Ca4HfO6 (R-3c)

Ca4HfO6 was derived from Sr4HfO6 (R-3c) by replacing Sr by Ca.

Method
We optimised the atoms and lattice with plane-wave PBE in Quantum ESPRESSO, keeping the symmetry. We then ran the hybrid PBE0@PBE (GPAW) on the result. For comparison we relaxed it with the machine-learned potential SevenNet-0.

Computing times, on virtual CPUs of a shared server
Method | k-points | One run
PBE (Quantum ESPRESSO) | 3×3×3 | 2.9 min on 4 CPUs
PBE0@PBE (GPAW) | 2×2×2 | not given
SevenNet-0 | n/a | under 1 s on 1 CPU
One run is the wall time to compute the 22-atom cell from scratch, at fixed geometry with those k-points, plus any analysis of its bands, orbitals and charges, which differs between methods.

Structure
The crystal is trigonal, R-3c (No. 167, hexagonal axes), with a = 9.636 Å, c = 11.533 Å. Its sites are O 36f (0.1900, 0.1560, 0.1073); Ca 18e (0, 0.6549, 1/4), 6a (0, 0, 1/4); Hf 6b (0, 0, 0). Ca has 6 O at 2.35 to 2.66 Å; Hf has 6 O at 2.10 Å.

Properties
Property | Method and value
Band gap (eV) | PBE gives 3.79, PBE0@PBE gives 6.34
Formation energy (eV/atom) | PBE gives −3.035, SevenNet-0 gives −3.078
Volume per atom (Å³) | PBE gives 14.05, SevenNet-0 gives 14.01
Bulk modulus (GPa) | SevenNet-0 gives 86

In PBE the valence edge is mainly O p; the conduction edge is mainly Ca d and Hf d.

Stability
At 0 K, SevenNet-0 finds no imaginary vibration at the zone centre.